Relaxed structures: TaNbO5

In TaNbO5, one O atom in 20 (site 4 of 6) was replaced by S, Cl or Br. All runs used one cell of 28 atoms, in which the atoms and the lattice relaxed.

S substituting for O (site 4 of 6) in TaNbO5 (P2/m), 1 in 20, relaxed in r2SCAN:
28
Lattice="-6.3267 3.79 0.1092 6.3267 3.79 -0.1092 0.1303 -3.79 -7.4367" pbc="T T T"
Nb 3.517 0 -7.395
O -1.039 0 -7.129
Ta 0.341 3.79 -6.124
O 0.382 -1.855 -6.009
O 0.382 1.855 -6.009
O -3.91 0 -5.792
O 2.27 0 -5.814
O 4.688 0 -5.555
Ta 0.314 0 -5.518
O -1.082 0 -4.159
Ta 3.274 0 -4.07
O 3.421 1.899 -4.128
O -2.906 1.891 -4.019
Ta -3.162 0 -3.845
S 0.81 3.79 -3.69
O 1.266 0 -3.621
Nb -0.358 0 -2.182
O -2.466 3.79 -2.062
O 3.764 3.79 -2.134
O -0.42 1.901 -1.949
O -0.42 5.679 -1.949
Nb -0.254 3.79 -1.422
O -5.059 3.79 -0.755
O 1.402 3.79 -0.744
O 5.334 3.79 -0.336
Nb -3.272 3.79 -0.224
O -3.031 1.892 -0.014
O -3.031 5.688 -0.014

S substituting for O (site 4 of 6) in TaNbO5 (P2/m), 1 in 20, relaxed in PBEsol:
28
Lattice="-6.3073 3.7882 0.1073 6.3073 3.7882 -0.1073 0.1281 -3.7882 -7.4117" pbc="T T T"
Nb 3.503 0 -7.38
O -1.043 0 -7.101
Ta 0.348 3.788 -6.112
O 0.379 -1.854 -5.992
O 0.379 1.854 -5.992
O -3.899 0 -5.766
O 2.262 0 -5.797
Ta 0.311 0 -5.496
O 4.676 0 -5.542
O -1.086 0 -4.138
Ta 3.273 0 -4.064
O 3.415 1.899 -4.106
O -2.892 1.889 -3.998
Ta -3.165 0 -3.83
S 0.795 3.788 -3.679
O 1.26 0 -3.607
Nb -0.359 0 -2.18
O -2.455 3.788 -2.051
O 3.737 3.788 -2.111
O -0.417 1.904 -1.954
O -0.417 5.673 -1.954
Nb -0.261 3.788 -1.418
O -5.045 3.788 -0.76
O 1.403 3.788 -0.747
O 5.319 3.788 -0.344
Nb -3.257 3.788 -0.224
O -3.017 1.895 0.004
O -3.017 5.681 0.004

Cl substituting for O (site 4 of 6) in TaNbO5 (P2/m), 1 in 20, spin-polarized, relaxed in r2SCAN:
28
Lattice="-6.4103 3.7819 0.0425 6.4103 3.7819 -0.0425 0.0528 -3.7819 -7.4159" pbc="T T T"
O -1.107 0 -7.032
Ta 0.27 3.782 -6.19
O 0.401 -1.862 -5.939
O 0.401 1.862 -5.939
O -4.016 0 -5.801
O 2.363 0 -5.799
Ta 0.416 0 -5.469
O -1.417 3.782 -5.053
O -1.154 0 -4.237
Ta -3.063 0 -4.08
Ta 3.419 0 -4.127
O 3.195 1.895 -3.985
O -3.215 1.887 -3.942
O 1.145 0 -3.579
Cl 0.899 3.782 -3.613
O 3.85 3.782 -2.178
Nb -0.335 0 -2.123
O -2.555 3.782 -2.124
O -0.509 1.908 -1.984
O -0.509 5.656 -1.984
Nb -0.492 3.782 -1.446
O 1.344 3.782 -0.801
O -5.197 3.782 -0.665
Nb -3.221 3.782 -0.261
Nb 3.163 3.782 -0.33
O 5.302 3.782 -0.202
O -3.053 1.883 -0.029
O -3.053 5.68 -0.029

Cl substituting for O (site 4 of 6) in TaNbO5 (P2/m), 1 in 20, spin-polarized, relaxed in PBEsol:
28
Lattice="-6.3869 3.7796 0.0421 6.3869 3.7796 -0.0421 0.0523 -3.7796 -7.3912" pbc="T T T"
O -1.106 0 -7.006
Ta 0.277 3.78 -6.173
O 0.401 -1.86 -5.929
O 0.401 1.86 -5.929
O -4.005 0 -5.779
O 2.359 0 -5.785
Ta 0.417 0 -5.454
O -1.41 3.78 -5.049
O -1.143 0 -4.212
Ta -3.054 0 -4.058
Ta 3.408 0 -4.105
O 3.172 1.894 -3.966
O -3.215 1.886 -3.924
O 1.148 0 -3.568
Cl 0.884 3.78 -3.61
O 3.834 3.78 -2.168
Nb -0.345 0 -2.124
O -2.55 3.78 -2.109
O -0.504 1.912 -1.986
O -0.504 5.647 -1.986
Nb -0.479 3.78 -1.441
O 1.343 3.78 -0.807
O -5.182 3.78 -0.66
Nb -3.211 3.78 -0.257
Nb 3.166 3.78 -0.309
O 5.275 3.78 -0.215
O -3.04 1.885 -0.019
O -3.04 5.675 -0.019

Br substituting for O (site 4 of 6) in TaNbO5 (P2/m), 1 in 20, relaxed in r2SCAN:
28
Lattice="-6.777 3.7501 0.0706 6.7772 3.7505 -0.0704 0.0779 -3.7505 -7.2397" pbc="T T T"
O -1.204 -0.001 -7.136
O 4.961 -0.001 -6.671
Ta 0.375 -0.001 -6.03
O -3.526 0 -5.783
O 0.324 -1.927 -5.709
O 2.414 -0.002 -5.686
O 0.326 1.925 -5.71
Ta -0.236 3.749 -5.611
O -0.764 0.001 -4.219
O 3.796 1.856 -4.17
O -2.983 1.892 -4.096
Ta -2.646 -0.001 -3.958
O -1.222 3.747 -3.962
Ta 3.436 -0.002 -3.939
Br 1.498 3.748 -3.457
O 1.725 -0.001 -2.983
Nb 0.002 0 -2.167
O 4.322 3.749 -2.13
O -0.457 1.834 -1.96
O -2.653 3.749 -1.953
O -0.456 5.665 -1.96
Nb -0.668 3.75 -1.802
O 2.918 1.904 -0.705
O -3.859 1.845 -0.634
O 1.052 3.749 -0.58
Nb 3.186 3.749 -0.421
O -5.899 3.749 -0.285
Nb -3.928 3.749 -0.313

Br substituting for O (site 4 of 6) in TaNbO5 (P2/m), 1 in 20, relaxed in PBEsol (doubtful: this method may have relaxed the cell to another structure than the given one):
28
Lattice="-6.6364 3.7581 0.017 6.6364 3.7581 -0.017 0.0182 -3.7581 -7.3432" pbc="T T T"
O 5.043 -0.001 -7.1
O -1.19 -0.001 -6.986
O -3.68 -0.001 -5.874
Ta -0.142 3.757 -5.885
O 0.457 -1.943 -5.776
Ta 0.589 -0.001 -5.752
O 2.61 -0.001 -5.782
O 0.457 1.941 -5.776
O -1.449 3.757 -4.549
O -0.944 -0.001 -4.323
Ta -2.829 -0.001 -4.115
O -3.197 1.854 -3.968
O 3.439 1.902 -3.985
Ta 3.365 -0.001 -3.895
O 1.33 -0.001 -3.518
Br 1.236 3.757 -3.4
Nb -0.252 -0.001 -2.261
O 4.29 3.757 -2.201
O -2.587 3.757 -1.996
O -0.456 1.881 -1.903
O -0.456 5.634 -1.903
Nb -0.592 3.757 -1.393
O -3.703 1.856 -0.653
O 2.934 1.9 -0.67
O -5.717 3.757 -0.567
Nb -3.816 3.757 -0.368
Nb 3.222 3.757 -0.445
O 1.117 3.757 -0.341
